Relaxed structures: Y3Pt8Cu

One point defect at a time was put into Y3Pt8Cu: Cu-on-Pt antisite (site 1 of 4); Y-on-Pt antisite (site 1 of 4); Pt vacancy (site 3 of 4). The perfect cell has 36 atoms. Its lattice was held, and the atoms relaxed.

Y3Pt8Cu (Cm), relaxed in PBEsol:
{"group": "Cm", "cell": {"a": 9.212, "b": 5.318, "c": 9.218, "beta": 109.46}, "sites": [["Cu", "2a", 0.3543, 0, 0.0638], ["Pt", "2a", 0.1801, 0, 0.5402], ["Pt", "2a", 0.1804, 0.5, 0.0413], ["Pt", "2a", 0.4289, 0.5, 0.2903], ["Pt", "2a", 0.4298, 0, 0.7901], ["Pt", "4b", 0.1802, 0.2496, 0.7901], ["Pt", "4b", 0.1808, 0.2519, 0.2903], ["Y", "2a", 0.3693, 0.5, 0.6085], ["Y", "2a", 0.4798, 0, 0.4393], ["Y", "2a", 0.4996, 0.5, 0.9986]]}

A neutral Cu-on-Pt antisite (site 1 of 4) in Y3Pt8Cu (Cm), 36-atom cell, relaxed in PBEsol:
36
Lattice="0 -9.2119 0 -7.9777 4.6059 0 2.6592 -1.5353 -8.6912" pbc="T T T"
Cu -5.342 0.013 -8.368
Pt 0.039 -9.157 -8.326
Pt -2.687 -4.667 -8.326
Cu 0.242 -3.21 -8.122
Cu -5.317 -2.802 -8.029
Cu -2.891 1.399 -8.029
Pt 1.334 -5.369 -6.304
Pt -4.005 -0.758 -6.278
Pt -5.32 1.529 -6.304
Pt 1.318 -9.958 -6.152
Pt -1.354 -5.374 -6.152
Pt -2.67 -3.085 -6.174
Pt -1.323 -0.751 -6.174
Pt -0.009 -7.68 -6.112
Pt -3.99 -5.364 -6.112
Y 0.01 -3.076 -4.952
Y -5.321 -3.046 -4.864
Y -2.682 1.525 -4.864
Pt 0.069 -6.045 -3.996
Pt -2.708 -1.507 -4.003
Pt -5.367 2.963 -3.996
Y -2.638 -4.589 -3.405
Y -5.335 0.01 -3.391
Y -0.004 -0.026 -3.405
Pt -1.325 -6.907 -1.895
Pt -5.318 -4.611 -1.895
Pt -6.636 -2.297 -1.823
Pt -3.966 -2.316 -1.788
Pt -1.306 -2.316 -1.833
Pt -2.637 -0.013 -1.788
Pt -3.988 2.29 -1.823
Pt 0.007 -4.612 -1.716
Pt -6.639 2.3 -1.716
Y 0.004 -9.091 -0.026
Y -2.762 -4.669 -0.026
Y -5.213 -0.061 -0.021

A neutral Y-on-Pt antisite (site 1 of 4) in Y3Pt8Cu (Cm), 36-atom cell, relaxed in PBEsol:
36
Lattice="0 -9.2119 0 -7.9777 4.6059 0 2.6592 -1.5353 -8.6912" pbc="T T T"
Y 2.54 -10.193 -8.648
Y -4.985 0.364 -8.433
Pt -2.631 -4.574 -8.331
Pt -0.12 0.069 -8.344
Cu 0.147 -3.358 -8.144
Cu -5.146 -2.591 -7.834
Cu -2.467 -7.444 -7.723
Pt 1.292 -5.31 -6.344
Pt -0.056 -7.629 -6.173
Pt -3.991 -5.366 -6.212
Pt -1.367 -5.325 -6.157
Pt -2.736 -3.043 -6.158
Pt 1.258 -9.911 -6.131
Pt -4.035 -0.734 -6.144
Pt -1.385 -0.688 -6.149
Pt -5.377 1.594 -6.005
Y -0.046 -3.054 -4.973
Y -5.382 -3.049 -4.876
Y -2.698 1.546 -4.758
Pt 0.014 -6.086 -4.012
Pt -5.23 -5.821 -3.967
Pt -2.664 -1.493 -3.969
Y -2.655 -4.604 -3.468
Y -5.34 -0.134 -3.435
Y -0.041 -0.063 -3.358
Pt -6.748 2.045 -2.333
Pt -1.442 -6.981 -1.949
Pt -4.042 -2.527 -1.923
Pt -6.671 -2.446 -1.9
Pt -4.1 2.107 -1.934
Pt -1.394 -2.505 -1.846
Pt -2.645 -0.165 -1.675
Pt 0.004 -4.788 -1.624
Pt -5.545 -4.881 -1.507
Y -2.709 -4.711 -0.094
Y -5.055 -0.216 -0.034

A neutral Pt vacancy (site 3 of 4) in Y3Pt8Cu (Cm), 36-atom cell, relaxed in PBEsol:
35
Lattice="0 -9.2119 0 -7.9777 4.6059 0 2.6592 -1.5353 -8.6912" pbc="T T T"
Y 2.622 -1.514 -8.669
Pt 0.103 -0.059 -8.355
Pt -2.619 -4.644 -8.336
Pt -5.265 -0.016 -8.336
Cu -5.465 -2.991 -8.16
Cu -0.143 -2.984 -8.16
Cu -2.903 1.676 -8.057
Pt 0.065 -7.721 -6.192
Pt -3.924 -5.4 -6.153
Pt -1.284 -5.403 -6.179
Pt 1.396 -5.41 -6.171
Pt -2.594 -3.11 -6.171
Pt -3.941 -0.792 -6.179
Pt -1.258 -0.801 -6.192
Pt -5.264 1.492 -6.153
Pt 1.373 -0.793 -6.079
Y -5.267 -3.08 -4.875
Y 0.034 -3.11 -4.875
Y -2.6 1.501 -4.888
Pt 0.028 -6.192 -3.998
Pt -2.601 -1.534 -3.998
Pt -5.184 2.993 -3.92
Y -2.668 -4.601 -3.425
Y -5.327 0.006 -3.425
Y 0.012 -0.007 -3.402
Pt -1.476 -6.852 -1.884
Pt -0.046 -4.571 -1.882
Pt -4.042 -2.281 -1.882
Pt -2.782 0.099 -1.884
Pt -5.316 -4.645 -1.837
Pt -6.613 2.321 -1.837
Pt -6.722 -2.287 -1.733
Pt -1.381 -2.247 -1.733
Y -2.687 -4.596 -0.019
Y -5.341 0.019 -0.019
